Crystal record: ThP2C (R-3m)

ThP2C was modelled from ThB2C (R-3m) by replacing B by P.

Method
Structure relaxed by r2SCAN in a DFT program. Relaxed separately: PBEsol and the machine-learned potential MACE-MPA-0.

Computing times, on virtual CPUs of a shared Intel Xeon (Granite Rapids) server
Method | k-points | One run
r2SCAN | 6×6×6 | 2 min on 1 CPU
PBEsol | 6×6×6 | 55 s on 1 CPU
MACE-MPA-0 | n/a | under 1 s on 1 CPU
One run is the wall time to compute the 12-atom cell from scratch, at fixed geometry with those k-points, plus any analysis of its bands, orbitals and charges, which differs between methods.

The cell's proportions changed by 31% as it relaxed. A machine-learned potential finds that this structure, once disturbed, distorts and gains at least 278 meV per atom. The formation energy's elemental references include diamond-cubic C and orthorhombic P. The density of states is a broadened average over interpolated bands, and can be 20% or more from the value at the Fermi level itself.

Structure
The crystal is trigonal (R-3m). Its primitive cell in fractional coordinates:
a, b, c = 5.894, 5.894, 5.894 Å; α, β, γ = 86.73°, 86.73°, 86.73°
P 0.7902 0.5 0.2098
P 0.5 0.2098 0.7902
P 0.2098 0.7902 0.5
P 0.2098 0.5 0.7902
P 0.7902 0.2098 0.5
P 0.5 0.7902 0.2098
C 0 0 0.5
C 0.5 0 0
C 0 0.5 0
Th 0.6766 0.6766 0.6766
Th 0.3234 0.3234 0.3234
Th 0 0 0

Stability
At 0 K, r2SCAN finds it unstable, with imaginary vibration at the zone centre (down to 305i cm⁻¹).

Properties
Formation energy (eV/atom): r2SCAN gives −0.071, PBEsol gives −0.070, MACE-MPA-0 gives −0.169
Volume per atom (Å³): r2SCAN gives 16.98, PBEsol gives 16.37, MACE-MPA-0 gives 16.70
Density of states within 0.4 eV of E_F (states/eV per atom): r2SCAN gives 0.44, PBEsol gives 0.47
Highest phonon at Γ (cm⁻¹): r2SCAN gives 1132, PBEsol gives 1133, MACE-MPA-0 gives 991

It has no band gap in r2SCAN, and the states at the Fermi level are mainly Th d, P p and Th f.